Relaxed structures: HfTiO4

Films of HfTiO4 with (100) faces were cut to different thicknesses. Each has the bulk's composition, and bare surfaces. The in-plane lattice was held at the bulk's, and all atoms relaxed.

The (100) surface of HfTiO4 (P-421m), 4.8 Å film, relaxed in PBE (Quantum ESPRESSO):
12
Lattice="4.7627 0 0 0 6.2144 0 0 0 17.2581" pbc="T T F"
O 3.114 0.662 6.475
O 3.256 3.947 6.546
Hf 2.57 2.302 7.493
Ti 2.668 5.409 7.463
O 1.352 3.919 8.201
O 1.328 0.748 8.293
O 3.709 5.466 8.965
O 3.734 2.296 9.058
Ti 0.287 0.805 9.795
Hf 0.189 3.913 9.765
O 0.875 2.267 10.713
O 0.733 5.552 10.783

The (100) surface of HfTiO4 (P-421m), 7.1 Å film, relaxed in PBE (Quantum ESPRESSO):
18
Lattice="4.7627 0 0 0 6.2144 0 0 0 19.6357" pbc="T T F"
O 2.901 0.652 6.428
O 3.143 3.969 6.528
Hf 2.427 2.303 7.489
Ti 2.543 5.402 7.452
O 1.301 3.941 8.223
O 1.25 0.795 8.366
O 3.775 2.291 8.936
O 3.756 5.512 8.913
Ti 0 0.755 9.818
Hf 0 3.91 9.818
O 0.988 2.291 10.699
O 1.007 5.512 10.723
O 3.512 0.795 11.269
O 3.462 3.941 11.412
Hf 2.336 2.303 12.147
Ti 2.22 5.402 12.184
O 1.62 3.969 13.108
O 1.862 0.652 13.208

The (100) surface of HfTiO4 (P-421m), 9.5 Å film, relaxed in PBE (Quantum ESPRESSO):
24
Lattice="4.7627 0 0 0 6.2144 0 0 0 22.0133" pbc="T T F"
O 2.948 0.635 6.4
O 3.23 3.946 6.498
Ti 2.625 5.381 7.427
Hf 2.521 2.302 7.453
O 1.363 3.914 8.197
O 1.319 0.774 8.345
O 3.818 2.266 8.919
O 3.811 5.505 8.862
Ti 0.194 0.739 9.783
Hf 0.071 3.905 9.781
O 0.941 2.265 10.722
O 0.972 5.516 10.696
O 3.353 0.699 11.317
O 3.323 3.949 11.292
Hf 2.452 2.31 12.232
Ti 2.576 5.475 12.23
O 1.437 3.948 13.094
O 1.43 0.709 13.151
O 3.701 5.441 13.668
O 3.744 2.3 13.816
Ti 0.243 0.834 14.586
Hf 0.139 3.912 14.56
O 0.849 2.268 15.516
O 0.566 5.579 15.613
